Relaxed structures: Ru

Hydrostatic pressure was applied to Ru. The atoms and the lattice relaxed at each pressure.

Ru (P63/mmc), at 2 GPa, relaxed in PBEsol (VASP):
{"group": "P6_3/mmc", "cell": {"a": 2.684, "c": 4.243}, "sites": [["Ru", "2c", "1/3", "2/3", 0.25]]}

Ru (P63/mmc), at 2 GPa, relaxed in PBE (Quantum ESPRESSO):
{"group": "P6_3/mmc", "cell": {"a": 2.714, "c": 4.285}, "sites": [["Ru", "2c", "1/3", "2/3", 0.25]]}

Ru (P63/mmc), at 4 GPa, relaxed in PBEsol (VASP):
{"group": "P6_3/mmc", "cell": {"a": 2.679, "c": 4.236}, "sites": [["Ru", "2c", "1/3", "2/3", 0.25]]}

Ru (P63/mmc), at 4 GPa, relaxed in PBE (Quantum ESPRESSO):
{"group": "P6_3/mmc", "cell": {"a": 2.708, "c": 4.277}, "sites": [["Ru", "2c", "1/3", "2/3", 0.25]]}

Ru (P63/mmc), at 6 GPa, relaxed in PBE (Quantum ESPRESSO):
{"group": "P6_3/mmc", "cell": {"a": 2.702, "c": 4.269}, "sites": [["Ru", "2c", "1/3", "2/3", 0.25]]}

Ru (P63/mmc), at 8 GPa, relaxed in PBEsol (VASP):
{"group": "P6_3/mmc", "cell": {"a": 2.669, "c": 4.223}, "sites": [["Ru", "2c", "1/3", "2/3", 0.25]]}

Ru (P63/mmc), at 8 GPa, relaxed in PBE (Quantum ESPRESSO):
{"group": "P6_3/mmc", "cell": {"a": 2.697, "c": 4.262}, "sites": [["Ru", "2c", "1/3", "2/3", 0.25]]}

Ru (P63/mmc), at 8 GPa, relaxed in r2SCAN (VASP):
{"group": "P6_3/mmc", "cell": {"a": 2.685, "c": 4.243}, "sites": [["Ru", "2c", "1/3", "2/3", 0.25]]}

Ru (P63/mmc), at 8 GPa, relaxed in WC (SIESTA):
{"group": "P6_3/mmc", "cell": {"a": 2.68, "c": 4.239}, "sites": [["Ru", "2c", "1/3", "2/3", 0.25]]}
